Relaxed structures: GeSb2Te4

In GeSb2Te4, every Sb atom was replaced by Sc, In or Bi. Each began in the structure of GeSb2Te4, and the atoms and the lattice relaxed within its symmetry.

GeSb2Te4 (R3m), relaxed in optB88-vdW (VASP):
{"group": "R3m", "cell": {"a": 4.287, "c": 43.119}, "sites": [["Ge", "3a", 0, 0, 0.9951], ["Sb", "3a", 0, 0, 0.5149], ["Sb", "3a", 0, 0, 0.7542], ["Te", "3a", 0, 0, 0.1339], ["Te", "3a", 0, 0, 0.3799], ["Te", "3a", 0, 0, 0.6283], ["Te", "3a", 0, 0, 0.8885]]}

GeSb2Te4 (R3m), relaxed in r2SCAN+rVV10+SOC (our DFT code):
{"group": "R3m", "cell": {"a": 4.227, "c": 42.833}, "sites": [["Ge", "3a", 0, 0, 0.004], ["Sb", "3a", 0, 0, 0.2462], ["Sb", "3a", 0, 0, 0.4857], ["Te", "3a", 0, 0, 0.1122], ["Te", "3a", 0, 0, 0.3702], ["Te", "3a", 0, 0, 0.6204], ["Te", "3a", 0, 0, 0.8664]]}

GeSc2Te4 (R3m), relaxed in r2SCAN+rVV10 (our DFT code):
{"group": "R3m", "cell": {"a": 4.081, "c": 43.056}, "sites": [["Ge", "3a", 0, 0, 0.9942], ["Sc", "3a", 0, 0, 0.5123], ["Sc", "3a", 0, 0, 0.7579], ["Te", "3a", 0, 0, 0.1345], ["Te", "3a", 0, 0, 0.3874], ["Te", "3a", 0, 0, 0.6269], ["Te", "3a", 0, 0, 0.8817]]}

GeSc2Te4 (R3m), relaxed in rVV10 (our DFT code):
{"group": "R3m", "cell": {"a": 4.138, "c": 43.237}, "sites": [["Ge", "3a", 0, 0, 0.0065], ["Sc", "3a", 0, 0, 0.2418], ["Sc", "3a", 0, 0, 0.4871], ["Te", "3a", 0, 0, 0.1176], ["Te", "3a", 0, 0, 0.3746], ["Te", "3a", 0, 0, 0.6124], ["Te", "3a", 0, 0, 0.8651]]}

GeSc2Te4 (R3m), relaxed in optB88-vdW (VASP):
{"group": "R3m", "cell": {"a": 4.108, "c": 43.149}, "sites": [["Ge", "3a", 0, 0, 0.9942], ["Sc", "3a", 0, 0, 0.5124], ["Sc", "3a", 0, 0, 0.7583], ["Te", "3a", 0, 0, 0.1347], ["Te", "3a", 0, 0, 0.3876], ["Te", "3a", 0, 0, 0.6259], ["Te", "3a", 0, 0, 0.8819]]}

GeSc2Te4 (R3m), relaxed in r2SCAN+rVV10+SOC (our DFT code):
{"group": "R3m", "cell": {"a": 4.082, "c": 43.03}, "sites": [["Ge", "3a", 0, 0, 0.0057], ["Sc", "3a", 0, 0, 0.242], ["Sc", "3a", 0, 0, 0.4878], ["Te", "3a", 0, 0, 0.1183], ["Te", "3a", 0, 0, 0.3731], ["Te", "3a", 0, 0, 0.6126], ["Te", "3a", 0, 0, 0.8655]]}

GeIn2Te4 (R3m), relaxed in r2SCAN+rVV10 (our DFT code):
{"group": "R3m", "cell": {"a": 4.195, "c": 41.235}, "sites": [["Ge", "3a", 0, 0, 0.0035], ["In", "3a", 0, 0, 0.2455], ["In", "3a", 0, 0, 0.4846], ["Te", "3a", 0, 0, 0.1145], ["Te", "3a", 0, 0, 0.3713], ["Te", "3a", 0, 0, 0.6185], ["Te", "3a", 0, 0, 0.8673]]}

GeIn2Te4 (R3m), relaxed in rVV10 (our DFT code):
{"group": "R3m", "cell": {"a": 4.295, "c": 41.513}, "sites": [["Ge", "3a", 0, 0, 0.9946], ["In", "3a", 0, 0, 0.5169], ["In", "3a", 0, 0, 0.7546], ["Te", "3a", 0, 0, 0.1335], ["Te", "3a", 0, 0, 0.3811], ["Te", "3a", 0, 0, 0.6263], ["Te", "3a", 0, 0, 0.8878]]}

GeIn2Te4 (R3m), relaxed in optB88-vdW (VASP):
{"group": "R3m", "cell": {"a": 4.261, "c": 41.339}, "sites": [["Ge", "3a", 0, 0, 0.9954], ["In", "3a", 0, 0, 0.5165], ["In", "3a", 0, 0, 0.7547], ["Te", "3a", 0, 0, 0.1333], ["Te", "3a", 0, 0, 0.381], ["Te", "3a", 0, 0, 0.6268], ["Te", "3a", 0, 0, 0.8873]]}

GeIn2Te4 (R3m), relaxed in r2SCAN+rVV10+SOC (our DFT code):
{"group": "R3m", "cell": {"a": 4.199, "c": 41.256}, "sites": [["Ge", "3a", 0, 0, 0.9965], ["In", "3a", 0, 0, 0.5154], ["In", "3a", 0, 0, 0.7545], ["Te", "3a", 0, 0, 0.1328], ["Te", "3a", 0, 0, 0.3816], ["Te", "3a", 0, 0, 0.6287], ["Te", "3a", 0, 0, 0.8855]]}

GeBi2Te4 (R3m), relaxed in r2SCAN+rVV10 (our DFT code):
{"group": "R3m", "cell": {"a": 4.298, "c": 43.488}, "sites": [["Bi", "3a", 0, 0, 0.2473], ["Bi", "3a", 0, 0, 0.4846], ["Ge", "3a", 0, 0, 0.0046], ["Te", "3a", 0, 0, 0.1109], ["Te", "3a", 0, 0, 0.3695], ["Te", "3a", 0, 0, 0.6217], ["Te", "3a", 0, 0, 0.8665]]}

GeBi2Te4 (R3m), relaxed in rVV10 (our DFT code):
{"group": "R3m", "cell": {"a": 4.39, "c": 43.729}, "sites": [["Bi", "3a", 0, 0, 0.5166], ["Bi", "3a", 0, 0, 0.7532], ["Ge", "3a", 0, 0, 0.9938], ["Te", "3a", 0, 0, 0.134], ["Te", "3a", 0, 0, 0.3785], ["Te", "3a", 0, 0, 0.6284], ["Te", "3a", 0, 0, 0.8905]]}

GeBi2Te4 (R3m), relaxed in optB88-vdW (VASP):
{"group": "R3m", "cell": {"a": 4.355, "c": 43.655}, "sites": [["Bi", "3a", 0, 0, 0.2468], ["Bi", "3a", 0, 0, 0.484], ["Ge", "3a", 0, 0, 0.0054], ["Te", "3a", 0, 0, 0.1101], ["Te", "3a", 0, 0, 0.3711], ["Te", "3a", 0, 0, 0.6215], ["Te", "3a", 0, 0, 0.8662]]}

GeBi2Te4 (R3m), relaxed in r2SCAN+rVV10+SOC (our DFT code):
{"group": "R3m", "cell": {"a": 4.304, "c": 43.177}, "sites": [["Bi", "3a", 0, 0, 0.5161], ["Bi", "3a", 0, 0, 0.7524], ["Ge", "3a", 0, 0, 0.9954], ["Te", "3a", 0, 0, 0.1335], ["Te", "3a", 0, 0, 0.3771], ["Te", "3a", 0, 0, 0.6301], ["Te", "3a", 0, 0, 0.8903]]}

GeBi2Te4 (R3m), relaxed in LDA (CP2K):
{"group": "R3m", "cell": {"a": 4.259, "c": 42.294}, "sites": [["Bi", "3a", 0, 0, 0.2476], ["Bi", "3a", 0, 0, 0.4836], ["Ge", "3a", 0, 0, 0.0046], ["Te", "3a", 0, 0, 0.1087], ["Te", "3a", 0, 0, 0.3707], ["Te", "3a", 0, 0, 0.6235], ["Te", "3a", 0, 0, 0.8664]]}
